Y8CoAg2 (C2/m)

The starting structure is a calculated one from the Alexandria database (agm003528039).

VASP relaxed the cell in r2SCAN, with PBE PAW potentials (Co, Y_sv, Ag), a 450 eV cutoff, Gaussian smearing of 0.1 eV. That geometry also served for optPBE-vdW (VASP). A copy was also relaxed with PBEsol (VASP) and the machine-learned potential MACE-MPA-0.

Computing times, on virtual CPUs of a shared Intel Xeon server
Method | k-points | One run
r2SCAN (VASP) | 7×7×5 | not given
r2SCAN (GPAW) | 7×7×5 | 22 min on 8 CPUs
PBEsol (VASP) | 7×7×5 | not given
optPBE-vdW (VASP) | 7×7×5 | not given
MACE-MPA-0 | n/a | under 1 s on 1 CPU
One run is the wall time to compute the 11-atom cell from scratch, at fixed geometry with those k-points, plus any analysis of its bands, orbitals and charges, which differs between methods.

The properties listed below are for a state with no moment on Co. optPBE-vdW is a nonlocal van der Waals functional whose exchange was fitted to molecular dimers. The density of states is a broadened average over interpolated bands, and can be 20% or more from the value at the Fermi level itself. The k-mesh alone can make changes of about 3% in the density of states, so its trend here is hardly resolved.

Monoclinic, C2/m (No. 12), with a = 17.443 Å, b = 5.246 Å, c = 6.780 Å, β = 107.9°
Co 2a (0, 0, 0)
Y 4i (0.0889, 0, 0.426), 4i (0.8414, 0, 0.031), 4i (0.2993, 0, 0.689), 4i (0.4716, 0, 0.205)
Ag 4i (0.3164, 0, 0.281)

At 0 K, MACE-MPA-0 finds no imaginary vibration in a supercell of 22 atoms.

Formation energy (eV/atom): r2SCAN gives −0.125, PBEsol gives −0.134, MACE-MPA-0 gives −0.131
Volume per atom (Å³): r2SCAN gives 26.83, PBEsol gives 25.50, MACE-MPA-0 gives 26.69
Bulk modulus (GPa): MACE-MPA-0 gives 53
Density of states within 0.4 eV of E_F (states/eV per atom): r2SCAN gives 0.87, PBEsol gives 0.98, optPBE-vdW gives 1.02

It has no band gap in r2SCAN.